Relaxed structures: La2Rh3Ge

In La2Rh3Ge, one Ge atom in 4 was replaced by As or In. All runs used one cell of 24 atoms, in which the atoms and the lattice relaxed.

La2Rh3Ge (R-3m), relaxed in r2SCAN+SOC:
{"group": "R-3m", "cell": {"a": 5.728, "c": 12.022}, "sites": [["Ge", "3a", 0, 0, 0], ["La", "6c", 0, 0, 0.3684], ["Rh", "9d", 0, 0.5, 0.5]]}

La2Rh3Ge (R-3m), relaxed in HSE12:
{"group": "R-3m", "cell": {"a": 5.727, "c": 11.908}, "sites": [["Ge", "3a", 0, 0, 0], ["La", "6c", 0, 0, 0.3665], ["Rh", "9d", 0, 0.5, 0.5]]}

La2Rh3Ge (R-3m), relaxed in HSE06:
{"group": "R-3m", "cell": {"a": 5.726, "c": 11.935}, "sites": [["Ge", "3a", 0, 0, 0], ["La", "6c", 0, 0, 0.3671], ["Rh", "9d", 0, 0.5, 0.5]]}

As substituting for Ge in La2Rh3Ge (R-3m), 1 in 4, relaxed in r2SCAN:
{"group": "R-3m", "cell": {"a": 11.435, "c": 12.051}, "sites": [["As", "3a", 0, 0, 0], ["Ge", "9e", 0, 0.5, 0], ["La", "6c", 0, 0, 0.3708], ["La", "18h", 0.0008, 0.5004, 0.631], ["Rh", "18g", 0, 0.2501, 0.5], ["Rh", "18h", 0.0832, 0.1664, 0.1686]]}

As substituting for Ge in La2Rh3Ge (R-3m), 1 in 4, relaxed in PBEsol:
{"group": "R-3m", "cell": {"a": 11.286, "c": 11.99}, "sites": [["As", "3a", 0, 0, 0], ["Ge", "9e", 0, 0.5, 0], ["La", "6c", 0, 0, 0.3723], ["La", "18h", 0.0009, 0.5005, 0.6292], ["Rh", "18g", 0, 0.25, 0.5], ["Rh", "18h", 0.0832, 0.1665, 0.1681]]}

As substituting for Ge in La2Rh3Ge (R-3m), 1 in 4, relaxed in HSE12:
{"group": "R-3m", "cell": {"a": 11.429, "c": 11.941}, "sites": [["As", "3a", 0, 0, 0], ["Ge", "9e", 0, 0.5, 0], ["La", "6c", 0, 0, 0.3686], ["La", "18h", 0.0008, 0.5004, 0.6328], ["Rh", "18g", 0, 0.25, 0.5], ["Rh", "18h", 0.0831, 0.1662, 0.1679]]}

As substituting for Ge in La2Rh3Ge (R-3m), 1 in 4, relaxed in HSE06:
{"group": "R-3m", "cell": {"a": 11.428, "c": 11.966}, "sites": [["As", "3a", 0, 0, 0], ["Ge", "9e", 0, 0.5, 0], ["La", "6c", 0, 0, 0.3691], ["La", "18h", 0.0007, 0.5004, 0.6323], ["Rh", "18g", 0, 0.25, 0.5], ["Rh", "18h", 0.0831, 0.1663, 0.1679]]}

In substituting for Ge in La2Rh3Ge (R-3m), 1 in 4, relaxed in r2SCAN:
{"group": "R-3m", "cell": {"a": 11.529, "c": 12.102}, "sites": [["Ge", "9e", 0, 0.5, 0], ["In", "3a", 0, 0, 0], ["La", "6c", 0, 0, 0.3693], ["La", "18h", 0.0031, 0.5015, 0.3668], ["Rh", "18g", 0, 0.2502, 0.5], ["Rh", "18h", 0.0846, 0.1691, 0.1743]]}

In substituting for Ge in La2Rh3Ge (R-3m), 1 in 4, relaxed in PBEsol:
{"group": "R-3m", "cell": {"a": 11.36, "c": 12.07}, "sites": [["Ge", "9e", 0, 0.5, 0], ["In", "3a", 0, 0, 0], ["La", "6c", 0, 0, 0.3717], ["La", "18h", 0.0031, 0.5016, 0.3689], ["Rh", "18g", 0, 0.2502, 0.5], ["Rh", "18h", 0.0843, 0.1686, 0.1744]]}

In substituting for Ge in La2Rh3Ge (R-3m), 1 in 4, relaxed in r2SCAN+SOC:
{"group": "R-3m", "cell": {"a": 11.525, "c": 12.109}, "sites": [["Ge", "9e", 0, 0.5, 0], ["In", "3a", 0, 0, 0], ["La", "6c", 0, 0, 0.3694], ["La", "18h", 0.0031, 0.5015, 0.3669], ["Rh", "18g", 0, 0.2502, 0.5], ["Rh", "18h", 0.0846, 0.1691, 0.1743]]}

In substituting for Ge in La2Rh3Ge (R-3m), 1 in 4, relaxed in HSE12:
{"group": "R-3m", "cell": {"a": 11.547, "c": 11.968}, "sites": [["Ge", "9e", 0, 0.5, 0], ["In", "3a", 0, 0, 0], ["La", "6c", 0, 0, 0.367], ["La", "18h", 0.0028, 0.5014, 0.3646], ["Rh", "18g", 0, 0.2501, 0.5], ["Rh", "18h", 0.0847, 0.1695, 0.1746]]}

In substituting for Ge in La2Rh3Ge (R-3m), 1 in 4, relaxed in HSE06:
{"group": "R-3m", "cell": {"a": 11.538, "c": 12.006}, "sites": [["Ge", "9e", 0, 0.5, 0], ["In", "3a", 0, 0, 0], ["La", "6c", 0, 0, 0.3677], ["La", "18h", 0.0029, 0.5015, 0.3652], ["Rh", "18g", 0, 0.2502, 0.5], ["Rh", "18h", 0.0847, 0.1693, 0.1747]]}
